Crystal record: Mg3CuCl8 (P2/m)

The starting structure is that of MgCl2 (P-3m1), with 1/4 of the Mg replaced by Cu in one ordered arrangement.

We optimised the atoms and lattice with plane-wave PBE+D3(BJ) in VASP, keeping the symmetry.

Computing times, on virtual CPUs of a shared server
Method | k-points | One run
PBE+D3(BJ) (VASP) | 6×5×6 | 4 min on 12 CPUs
One run is the wall time to compute the 12-atom cell from scratch, at fixed geometry with those k-points, plus any analysis of its bands, orbitals and charges, which differs between methods.

The density of states is a broadened average over interpolated bands, and can be 20% or more from the value at the Fermi level itself. The orbitals' densities at the program's own Fermi level add up to more than the PBE+D3(BJ) density of states. Two such values in three are over 10% too low, and some by half. PBE+D3(BJ) often misses the gap of magnetic compounds like this one. The spins were started parallel, and another order may lie lower.

data_Mg3CuCl8
_symmetry_space_group_name_H-M 'P2/m'
_symmetry_Int_Tables_number 10
_cell_length_a 5.808
_cell_length_b 7.144
_cell_length_c 6.211
_cell_angle_alpha 90
_cell_angle_beta 90.36
_cell_angle_gamma 90
loop_
_atom_site_label
_atom_site_fract_x
_atom_site_fract_y
_atom_site_fract_z
Mg1 0 0.2478 0
Mg2 0 0.5 0.5
Cl1 0.2349 0.2456 0.3378
Cl2 0.7621 0 0.1699
Cl3 0.7615 0.5 0.1639
Cu1 0 0 0.5

Method | Formation energy (eV/atom) | Spin moment per atom (μB) | Volume per atom (Å³) | Density of states within 0.4 eV of E_F (states/eV per atom)
PBE+D3(BJ) | −1.613 | 0.08 | 21.48 | 0.26

It has no band gap in PBE+D3(BJ), and the states at the Fermi level are mainly Cu d and Cl p.